Orthorhombic TiTe3 from first principles

TiTe3 was modelled from TiS3 (Cmcm) by replacing S by Te.

How was it computed?
Structure relaxed by rVV10 in our DFT code. Also run on that structure: MVS (VASP). Relaxed separately: r2SCAN+D3(BJ) (our DFT code).

Computing times, on virtual CPUs of a shared AMD EPYC server
Method | k-points | One run
rVV10 (our DFT code) | 10×7×7 | 1.7 min on 1 CPU
r2SCAN+D3(BJ) (our DFT code) | 10×7×7 | 81 s on 1 CPU
MVS (VASP) | 10×7×7 | not given
HSEsol+SOC (our DFT code) | 6×4×4 | 3.4 min on 16 CPUs
HSE06+D3(BJ) (VASP) | 6×4×4 | not given
One run is the wall time to compute the 8-atom cell from scratch, at fixed geometry with those k-points, plus any analysis of its bands, orbitals and charges, which differs between methods.

MVS is the meta-GGA “made very simple”, a forerunner of SCAN. The density of states is a broadened average over interpolated bands, and can be 20% or more from the value at the Fermi level itself. The geometry comes from the rVV10 functional, which tends to make lattice constants too large, by up to about 3%.

Where are the atoms?
The crystal is orthorhombic (Cmcm). Its primitive cell in extended XYZ format, in Å:
8
Lattice="-3.7848 0 0 0 -6.0268 0 0 -3.0134 10.0351" pbc="T T T"
Te -2.839 -3.013 4.544
Te -0.946 -6.027 5.491
Te -2.839 -7.61 8.309
Te -0.946 -1.431 1.726
Te -0.946 -4.596 1.726
Te -2.839 -4.444 8.309
Ti -2.839 -6.027 3.334
Ti -0.946 -3.013 6.701

What is known of its stability?
At 0 K, rVV10 finds a vibration that is very soft or unstable.

What does the calculation predict?
Property | rVV10 | r2SCAN+D3(BJ) | MVS
Formation energy (eV/atom) | −0.433 | −0.574 | n/a
Volume per atom (Å³) | 28.61 | 27.39 | n/a
Density of states at E_F (states/eV per atom) | 0.38 | 0.30 | 0.28
Highest phonon at Γ (cm⁻¹) | 236 | 259 | n/a

It has no band gap in rVV10, and the states at the Fermi level are mainly Te p and Ti d.